Relaxed structures: ScInNb2S4Se4

In a sheet of ScInNb2S4Se4, every Sc atom was replaced by Ga, Y, Tl or Bi. Each began in the structure of ScInNb2S4Se4, and the atoms and the in-plane lattice relaxed within its symmetry.

A sheet of ScInNb2S4Se4, unstable to distortion according to a learned potential, relaxed in PBE:
12
Lattice="7.1659 0 0 -3.5829 6.5626 0 0 0 16.1497" pbc="T T F"
Se -1.791 5.793 6.531
Se 0.121 2.005 6.589
Se 3.462 2.005 6.589
Se 1.791 5.507 6.69
In -1.791 3.413 7.725
Sc 1.791 3.244 8.272
Nb 0.038 6.475 8.388
Nb 3.545 6.475 8.388
S 5.374 1.06 9.567
S -0.079 4.46 9.592
S 3.662 4.46 9.592
S 1.791 1.042 9.65

A sheet of InGaNb2S4Se4, unstable to distortion according to a learned potential, relaxed in PBE:
12
Lattice="7.2634 0 0 -3.6317 6.7038 0 0 0 16.0833" pbc="T T F"
Se 1.816 5.821 6.54
Se -1.816 5.935 6.548
Se 0.078 2.092 6.724
Se 3.554 2.092 6.724
Ga 1.816 3.632 7.648
In -1.816 3.566 7.792
Nb -0.016 6.604 8.44
Nb 3.648 6.604 8.44
S 0.138 4.457 9.399
S 3.494 4.457 9.399
S 5.448 0.93 9.594
S 1.816 0.738 9.741

A sheet of YInNb2S4Se4, unstable to distortion according to a learned potential, relaxed in PBE:
12
Lattice="7.2918 0 0 -3.6459 6.7711 0 0 0 16.1687" pbc="T T F"
Se -1.823 6.005 6.525
Se 0.071 2 6.602
Se 3.575 2 6.602
Se 1.823 5.73 6.708
In -1.823 3.577 7.544
Y 1.823 3.349 8.351
Nb 0.057 6.704 8.398
Nb 3.589 6.704 8.398
S 5.469 1.002 9.601
S -0.198 4.679 9.556
S 3.844 4.679 9.556
S 1.823 0.971 9.672

A sheet of TlInNb2S4Se4, unstable to distortion according to a learned potential, relaxed in PBE:
12
Lattice="7.4111 0 0 -3.7055 6.9629 0 0 0 16.1641" pbc="T T F"
Se 1.853 6.266 6.649
Se -0.162 1.953 6.735
Se 3.867 1.953 6.735
Se -1.853 6.151 6.665
Tl 1.853 3.666 7.234
In -1.853 3.76 7.814
Nb -0.018 6.879 8.608
Nb 3.724 6.879 8.608
S -0.017 4.741 9.461
S 3.722 4.741 9.461
S 1.853 0.94 9.725
S 5.558 0.813 9.794

A sheet of InBiNb2S4Se4, relaxed in PBE:
12
Lattice="7.4213 0 0 -3.7107 6.9135 0 0 0 16.2084" pbc="T T F"
Se -0.038 2.011 6.64
Se 3.749 2.011 6.64
Se -1.855 6.144 6.595
Se 1.855 5.918 6.747
In -1.855 3.708 7.593
Bi 1.855 3.413 8.06
Nb 0.034 6.836 8.512
Nb 3.676 6.836 8.512
S -0.218 4.801 9.558
S 3.929 4.801 9.558
S 5.566 0.925 9.692
S 1.855 0.99 9.651

A sheet of InGaNb2S4Se4, held on the lattice of ScInNb2S4Se4, relaxed in PBE:
12
Lattice="7.1659 0 0 -3.583 6.5631 0 0 0 16.1497" pbc="T T F"
Se 1.791 5.687 6.574
Se -1.791 5.79 6.603
Se 0.053 2.034 6.702
Se 3.53 2.034 6.702
Ga 1.791 3.518 7.695
In -1.791 3.43 7.969
Nb -0.026 6.48 8.47
Nb 3.609 6.48 8.47
S 0.179 4.348 9.474
S 3.404 4.348 9.474
S 5.374 1.025 9.625
S 1.791 0.767 9.814
